Relaxed structures: Ca3Cu8Ga3

One point defect at a time was put into Ca3Cu8Ga3: Cu vacancy (next to 3 Ca, 3 Cu and 4 Ga); Ga-on-Cu antisite (next to 3 Ca, 3 Cu and 4 Ga); Cu-on-Ga antisite (4-fold site). The perfect cell has 28 atoms. Its lattice was held, and the atoms relaxed.

Ca3Cu8Ga3 (P-1), relaxed in r2SCAN:
{"group": "P-1", "cell": {"a": 4.208, "b": 7.8, "c": 7.971, "alpha": 103.42, "beta": 105.22, "gamma": 105.64}, "sites": [["Ca", "1a", 0, 0, 0], ["Ca", "2i", 0.014, 0.7094, 0.3186], ["Cu", "2i", 0.2038, 0.7023, 0.7055], ["Cu", "2i", 0.2755, 0.156, 0.3947], ["Cu", "2i", 0.2853, 0.4071, 0.1635], ["Cu", "2i", 0.3574, 0.0265, 0.6881], ["Ga", "1h", 0.5, 0.5, 0.5], ["Ga", "2i", 0.3463, 0.6715, 0.0207]]}

Ca3Cu8Ga3 (P-1), relaxed in r2SCAN+rVV10:
{"group": "P-1", "cell": {"a": 4.187, "b": 7.763, "c": 7.932, "alpha": 68.02, "beta": 74.79, "gamma": 74.36}, "sites": [["Ca", "1a", 0, 0, 0], ["Ca", "2i", 0.3045, 0.709, 0.6819], ["Cu", "2i", 0.1201, 0.1555, 0.6048], ["Cu", "2i", 0.1218, 0.593, 0.1634], ["Cu", "2i", 0.3303, 0.0272, 0.3124], ["Cu", "2i", 0.4988, 0.2981, 0.7046], ["Ga", "1g", 0, 0.5, 0.5], ["Ga", "2i", 0.3253, 0.3278, 0.0212]]}

A neutral Cu vacancy (next to 3 Ca, 3 Cu and 4 Ga) in Ca3Cu8Ga3 (P-1), 28-atom cell, relaxed in r2SCAN:
27
Lattice="7.5114 2.1036 0.0031 2.5055 2.1093 7.2728 0.0004 -8.4158 -0.0064" pbc="T T T"
Ca 7.51 -2.14 0.025
Ga 2.501 -2.152 0.123
Ga 2.621 -6.285 0.157
Cu 4.8 -2.077 1.133
Cu 4.954 -6.313 1.235
Cu 6.014 -4.147 2.117
Cu 0.977 -6.342 2.209
Cu 0.96 -2.069 2.224
Cu 6.003 -0.037 2.209
Ca 2.98 -0.013 2.319
Ca 2.992 -4.19 2.358
Cu 7.198 2.114 2.8
Cu 7.408 -2.101 2.929
Ga 5.042 -2.085 3.581
Ga 4.934 2.08 3.793
Cu 2.582 -6.306 4.308
Cu 2.674 -2.108 4.404
Ca 7.006 -4.255 4.939
Ca 7.026 0.058 5
Cu 9.031 2.11 5.046
Cu 3.993 -4.202 5.138
Cu 9.014 -2.102 5.051
Cu 3.995 -0.022 5.104
Cu 5.15 -2.117 6.034
Ca 2.677 -6.278 7.147
Ga 7.47 -2.122 7.125
Ga 7.584 2.152 7.175

A neutral Cu vacancy (next to 3 Ca, 3 Cu and 4 Ga) in Ca3Cu8Ga3 (P-1), 28-atom cell, relaxed in PBEsol:
27
Lattice="7.4541 2.0914 -0.0051 2.4785 2.0968 7.21 0.0004 -8.3671 -0.006" pbc="T T T"
Ca 7.453 -2.109 0.005
Ga 2.606 -6.28 0.148
Ga 2.482 -2.105 0.128
Cu 4.775 -2.068 1.118
Cu 4.936 -6.279 1.244
Cu 5.971 -4.12 2.102
Cu 0.982 -6.311 2.184
Cu 0.981 -2.049 2.238
Cu 5.975 -0.044 2.165
Ca 2.97 -4.177 2.316
Ca 2.979 -0.004 2.304
Cu 7.153 2.101 2.799
Cu 7.357 -2.089 2.893
Ga 4.993 -2.081 3.556
Ga 4.901 2.076 3.811
Cu 2.543 -6.269 4.265
Cu 2.629 -2.099 4.336
Ca 6.951 -4.208 4.886
Ca 6.952 0.035 4.948
Cu 8.911 2.091 4.939
Cu 8.935 -2.087 4.994
Cu 3.958 -4.173 5.08
Cu 3.933 -0.025 5.07
Cu 5.104 -2.102 5.998
Ga 7.424 -2.116 7.053
Ca 2.636 2.118 7.1
Ga 7.473 2.141 7.075

A neutral Cu vacancy (next to 3 Ca, 3 Cu and 4 Ga) in Ca3Cu8Ga3 (P-1), 28-atom cell, relaxed in r2SCAN+rVV10:
27
Lattice="7.4756 2.0939 0.0058 2.4962 2.0996 7.2376 -0.0004 -8.3743 -0.0069" pbc="T T T"
Ca 7.474 -2.121 0.024
Ga 2.49 -2.127 0.125
Ga 2.609 -6.266 0.153
Cu 4.782 -2.068 1.132
Cu 4.937 -6.282 1.238
Cu 5.984 -4.127 2.117
Cu 0.977 -6.313 2.194
Cu 0.967 -2.056 2.224
Cu 5.979 -0.038 2.198
Ca 2.978 -4.173 2.336
Ca 2.973 -0.01 2.31
Cu 7.173 2.104 2.8
Cu 7.376 -2.09 2.917
Ga 5.016 -2.079 3.57
Ga 4.913 2.074 3.79
Cu 2.563 -6.274 4.283
Cu 2.654 -2.098 4.372
Ca 6.975 -4.228 4.918
Cu 8.97 -2.089 5.027
Ca 6.988 0.053 4.979
Cu 8.974 2.099 5.006
Cu 3.979 -4.179 5.103
Cu 3.971 -0.021 5.081
Cu 5.129 -2.104 6.013
Ca 2.664 -6.249 7.112
Ga 7.446 -2.112 7.092
Ga 7.533 2.143 7.134

A neutral Ga-on-Cu antisite (next to 3 Ca, 3 Cu and 4 Ga) in Ca3Cu8Ga3 (P-1), 28-atom cell, relaxed in r2SCAN:
28
Lattice="7.5114 2.1036 0.0031 2.5055 2.1093 7.2728 0.0004 -8.4158 -0.0064" pbc="T T T"
Ca 7.464 -6.28 0.026
Ca 7.5 -2.129 0.009
Ga 2.452 -6.236 0.184
Ga 2.457 -2.186 0.185
Cu 4.819 -6.319 1.128
Cu 4.849 -2.096 1.181
Cu 5.987 -4.22 2.152
Cu 6.002 0.014 2.172
Cu 0.961 -6.302 2.265
Ca 2.971 -4.201 2.34
Cu 0.968 -2.113 2.273
Ca 2.968 -0.006 2.29
Cu 7.321 -2.107 2.87
Cu 7.363 2.105 2.881
Ga 5.003 -6.314 3.549
Ga 5.01 -2.097 3.625
Cu 2.684 -6.308 4.39
Cu 2.706 -2.099 4.417
Ca 7.062 -4.2 4.958
Cu 9.047 -2.099 5.014
Ca 7.068 0.002 4.955
Cu 9.082 2.107 5.009
Cu 4.007 -4.214 5.128
Cu 4.037 0.013 5.105
Cu 5.138 -2.099 6.057
Ga 5.186 2.107 6.102
Ga 7.495 -2.082 7.118
Ga 7.64 2.098 7.115

A neutral Ga-on-Cu antisite (next to 3 Ca, 3 Cu and 4 Ga) in Ca3Cu8Ga3 (P-1), 28-atom cell, relaxed in PBEsol:
28
Lattice="7.4541 2.0914 -0.0051 2.4785 2.0968 7.21 0.0004 -8.3671 -0.006" pbc="T T T"
Ca 7.41 -6.24 0.019
Ca 7.443 -2.12 0.003
Ga 2.426 -6.194 0.194
Ga 2.428 -2.178 0.196
Cu 4.786 -6.284 1.102
Cu 4.813 -2.083 1.156
Cu 5.948 -4.195 2.131
Cu 5.963 0.012 2.154
Cu 0.972 -6.266 2.268
Ca 2.959 -4.177 2.313
Cu 0.981 -2.099 2.282
Ca 2.953 -0.005 2.259
Cu 7.278 -2.095 2.856
Cu 7.314 2.093 2.868
Ga 4.958 -6.279 3.511
Ga 4.969 -2.083 3.585
Cu 2.646 -6.271 4.336
Cu 2.67 -2.088 4.363
Ca 6.99 -4.179 4.916
Cu 8.951 -2.088 4.942
Ca 6.997 0.004 4.916
Cu 8.986 2.094 4.931
Cu 3.964 -4.191 5.078
Cu 3.992 0.014 5.053
Cu 5.085 -2.088 6.003
Ga 5.136 2.095 6.056
Ga 7.434 -2.071 7.036
Ga 7.589 2.085 7.037

A neutral Ga-on-Cu antisite (next to 3 Ca, 3 Cu and 4 Ga) in Ca3Cu8Ga3 (P-1), 28-atom cell, relaxed in r2SCAN+rVV10:
28
Lattice="7.4756 2.0939 0.0058 2.4962 2.0996 7.2376 -0.0004 -8.3743 -0.0069" pbc="T T T"
Ca 7.429 -6.246 0.026
Ca 7.464 -2.119 0.013
Ga 2.438 -6.204 0.186
Ga 2.439 -2.175 0.188
Cu 4.798 -6.287 1.125
Cu 4.824 -2.085 1.173
Cu 5.958 -4.198 2.148
Cu 5.974 0.013 2.169
Cu 0.964 -6.272 2.258
Ca 2.96 -4.179 2.325
Cu 0.972 -2.101 2.27
Ca 2.957 -0.006 2.275
Cu 7.294 -2.096 2.864
Cu 7.329 2.096 2.871
Ga 4.977 -6.283 3.538
Ga 4.988 -2.085 3.606
Cu 2.664 -6.276 4.363
Cu 2.691 -2.089 4.392
Ca 7.027 -4.18 4.938
Ca 7.033 0.003 4.937
Cu 8.998 -2.087 4.988
Cu 9.034 2.096 4.98
Cu 3.991 -4.194 5.097
Cu 4.02 0.016 5.073
Cu 5.113 -2.088 6.028
Ga 5.167 2.098 6.08
Ga 7.463 -2.072 7.08
Ga 7.613 2.089 7.08

A neutral Cu-on-Ga antisite (4-fold site) in Ca3Cu8Ga3 (P-1), 28-atom cell, relaxed in r2SCAN:
28
Lattice="7.5114 2.1036 0.0031 2.5055 2.1093 7.2728 0.0004 -8.4158 -0.0064" pbc="T T T"
Ca 0 -4.208 -0.003
Ca 0 0 0
Ga 2.53 -6.309 0.177
Ga 2.563 -2.103 0.178
Cu 4.865 -6.311 1.191
Cu 4.92 -2.105 1.204
Cu 6.041 -4.203 2.095
Cu 6.053 0 2.093
Cu 1.016 -6.306 2.3
Cu 1.018 -2.108 2.328
Ca 3.03 -0.025 2.343
Ca 3.028 -4.18 2.351
Cu 7.289 -2.105 2.825
Cu 7.333 2.11 2.875
Cu 5.009 -2.101 3.635
Ga 5.008 2.106 3.638
Cu 2.684 -6.313 4.395
Cu 2.728 -2.098 4.444
Ca 6.987 -4.178 4.927
Cu 9 -2.095 4.942
Ca 6.989 -0.023 4.919
Cu 9.001 2.104 4.97
Cu 3.964 -4.203 5.176
Cu 3.976 0.001 5.175
Cu 5.097 -2.098 6.065
Cu 5.152 2.108 6.079
Ga 7.455 -2.1 7.092
Ga 7.487 2.106 7.093

A neutral Cu-on-Ga antisite (4-fold site) in Ca3Cu8Ga3 (P-1), 28-atom cell, relaxed in PBEsol:
28
Lattice="7.4541 2.0914 -0.0051 2.4785 2.0968 7.21 0.0004 -8.3671 -0.006" pbc="T T T"
Ca 0 -4.184 -0.003
Ca 0 0 0
Ga 2.501 -6.272 0.187
Ga 2.524 -2.091 0.187
Cu 4.837 -6.275 1.169
Cu 4.883 -2.093 1.181
Cu 5.999 -4.177 2.078
Cu 6.007 -0.003 2.077
Cu 1.024 -6.269 2.297
Ca 3.016 -4.154 2.323
Cu 1.024 -2.096 2.323
Ca 3.016 -0.026 2.316
Cu 7.244 -2.093 2.807
Cu 7.282 2.098 2.848
Cu 4.967 -2.089 3.599
Ga 4.966 2.094 3.602
Cu 2.651 -6.277 4.351
Cu 2.689 -2.086 4.392
Ca 6.917 -4.153 4.882
Cu 8.909 -2.083 4.876
Ca 6.917 -0.025 4.876
Cu 8.909 2.09 4.902
Cu 3.926 -4.176 5.122
Cu 3.934 -0.002 5.121
Cu 5.051 -2.086 6.017
Cu 5.096 2.096 6.03
Ga 7.409 -2.088 7.012
Ga 7.432 2.093 7.012

A neutral Cu-on-Ga antisite (4-fold site) in Ca3Cu8Ga3 (P-1), 28-atom cell, relaxed in r2SCAN+rVV10:
28
Lattice="7.4756 2.0939 0.0058 2.4962 2.0996 7.2376 -0.0004 -8.3743 -0.0069" pbc="T T T"
Ca 0 -4.187 -0.003
Ca 0 0 0
Ga 2.513 -6.278 0.18
Ga 2.543 -2.092 0.181
Cu 4.843 -6.28 1.184
Cu 4.897 -2.094 1.198
Cu 6.012 -4.183 2.093
Cu 6.023 0 2.093
Cu 1.019 -6.274 2.293
Ca 3.018 -4.158 2.336
Cu 1.02 -2.098 2.321
Ca 3.019 -0.025 2.329
Cu 7.26 -2.094 2.818
Cu 7.304 2.101 2.865
Cu 4.986 -2.09 3.618
Ga 4.986 2.097 3.622
Cu 2.667 -6.282 4.371
Cu 2.712 -2.087 4.418
Ca 6.952 -4.156 4.908
Cu 8.952 -2.083 4.915
Ca 6.954 -0.023 4.901
Cu 8.953 2.093 4.943
Cu 3.949 -4.181 5.144
Cu 3.959 0.002 5.143
Cu 5.075 -2.086 6.039
Cu 5.128 2.099 6.052
Ga 7.428 -2.089 7.055
Ga 7.459 2.097 7.057
